Relaxed structures: Zr2Zn2GaAl

Films of Zr2Zn2GaAl with (11-20) faces were cut to different thicknesses. Each has the bulk's composition, and bare surfaces. The in-plane lattice was held at the bulk's, and all atoms relaxed.

Zr2Zn2GaAl (P-6m2), relaxed in PBEsol (Quantum ESPRESSO):
{"group": "P-6m2", "cell": {"a": 4.268, "c": 6.408}, "sites": [["Al", "1e", "2/3", "1/3", 0], ["Ga", "1d", "1/3", "2/3", 0.5], ["Zn", "1c", "1/3", "2/3", 0], ["Zn", "1f", "2/3", "1/3", 0.5], ["Zr", "2g", 0, 0, 0.2499]]}

The (11-20) surface of Zr2Zn2GaAl (P-6m2), 4.3 Å film, relaxed in r2SCAN (VASP):
12
Lattice="6.4803 0 0 0 7.4359 0 0 0 15.1371" pbc="T T F"
Al 0 5.97 6.228
Zn 3.24 6.097 6.223
Zn 0 1.343 6.302
Ga 3.24 1.479 6.308
Zr 1.626 3.709 7
Zr 4.854 3.709 7
Zr 1.626 7.427 8.137
Zr 4.854 7.427 8.137
Zn 0 5.061 8.835
Ga 3.24 5.196 8.829
Al 0 2.252 8.909
Zn 3.24 2.38 8.914

The (11-20) surface of Zr2Zn2GaAl (P-6m2), 4.3 Å film, relaxed in PBEsol (Quantum ESPRESSO):
12
Lattice="6.4077 0 0 0 7.3924 0 0 0 15.1371" pbc="T T F"
Al 0 5.945 6.22
Zn 3.204 6.047 6.227
Zn 0 1.348 6.302
Ga 3.204 1.462 6.3
Zr 1.608 3.687 6.999
Zr 4.799 3.687 6.999
Zr 1.608 7.384 8.138
Zr 4.799 7.384 8.138
Zn 0 5.044 8.835
Ga 3.204 5.159 8.837
Al 0 2.248 8.918
Zn 3.204 2.351 8.91

The (11-20) surface of Zr2Zn2GaAl (P-6m2), 6.4 Å film, relaxed in r2SCAN (VASP):
18
Lattice="6.4803 0 0 0 7.4359 0 0 0 17.2742" pbc="T T F"
Zn 3.24 6.149 6.34
Zn 0 1.285 6.407
Ga 3.24 1.32 6.387
Al 0 6.12 6.358
Zr 1.645 3.711 6.604
Zr 4.836 3.711 6.604
Zn 3.24 2.444 8.637
Al 0 2.478 8.637
Zn 0 4.993 8.637
Ga 3.24 4.987 8.637
Zr 1.618 7.432 8.637
Zr 4.862 7.432 8.637
Zr 1.645 3.711 10.67
Zr 4.836 3.711 10.67
Zn 0 1.285 10.867
Ga 3.24 1.32 10.887
Al 0 6.12 10.916
Zn 3.24 6.149 10.935

The (11-20) surface of Zr2Zn2GaAl (P-6m2), 6.4 Å film, relaxed in PBEsol (Quantum ESPRESSO):
18
Lattice="6.4077 0 0 0 7.3924 0 0 0 17.2742" pbc="T T F"
Zn 0 1.276 6.416
Ga 3.204 1.309 6.388
Al 0 6.087 6.357
Zn 3.204 6.122 6.362
Zr 1.625 3.69 6.623
Zr 4.783 3.69 6.623
Zn 3.204 2.424 8.637
Al 0 2.459 8.637
Zn 0 4.968 8.637
Ga 3.204 4.955 8.637
Zr 1.6 7.385 8.637
Zr 4.808 7.385 8.637
Zr 1.625 3.69 10.651
Zr 4.783 3.69 10.651
Zn 0 1.276 10.858
Ga 3.204 1.309 10.886
Al 0 6.087 10.918
Zn 3.204 6.122 10.912

The (11-20) surface of Zr2Zn2GaAl (P-6m2), 8.5 Å film, relaxed in r2SCAN (VASP):
24
Lattice="6.4803 0 0 0 7.4359 0 0 0 19.4112" pbc="T T F"
Al 0 6.093 6.336
Zn 3.24 6.112 6.296
Zn 0 1.322 6.371
Ga 3.24 1.349 6.394
Zr 1.638 3.709 6.614
Zr 4.842 3.709 6.614
Zr 1.62 7.433 8.481
Zr 4.86 7.433 8.481
Zn 0 4.966 8.64
Al 0 2.49 8.667
Zn 3.24 2.48 8.687
Ga 3.24 4.954 8.652
Al 0 6.208 10.744
Zn 3.24 6.198 10.725
Zn 0 1.248 10.771
Ga 3.24 1.237 10.759
Zr 1.62 3.715 10.93
Zr 4.86 3.715 10.93
Zr 1.638 7.427 12.798
Zr 4.842 7.427 12.798
Zn 0 5.04 13.041
Ga 3.24 5.067 13.017
Al 0 2.375 13.075
Zn 3.24 2.394 13.115

The (11-20) surface of Zr2Zn2GaAl (P-6m2), 8.5 Å film, relaxed in PBEsol (Quantum ESPRESSO):
24
Lattice="6.4077 0 0 0 7.3924 0 0 0 19.4112" pbc="T T F"
Al 0 6.062 6.344
Zn 3.204 6.091 6.336
Zn 0 1.306 6.399
Ga 3.204 1.336 6.401
Zr 1.621 3.687 6.632
Zr 4.787 3.687 6.632
Zr 1.603 7.389 8.505
Zr 4.805 7.389 8.505
Zn 0 4.939 8.641
Al 0 2.474 8.674
Zn 3.204 2.461 8.685
Ga 3.204 4.925 8.658
Al 0 6.171 10.738
Zn 3.204 6.157 10.727
Zn 0 1.243 10.77
Ga 3.204 1.229 10.753
Zr 1.603 3.693 10.906
Zr 4.805 3.693 10.906
Zr 1.621 7.383 12.779
Zr 4.787 7.383 12.779
Zn 0 5.002 13.012
Ga 3.204 5.033 13.01
Al 0 2.366 13.067
Zn 3.204 2.395 13.075
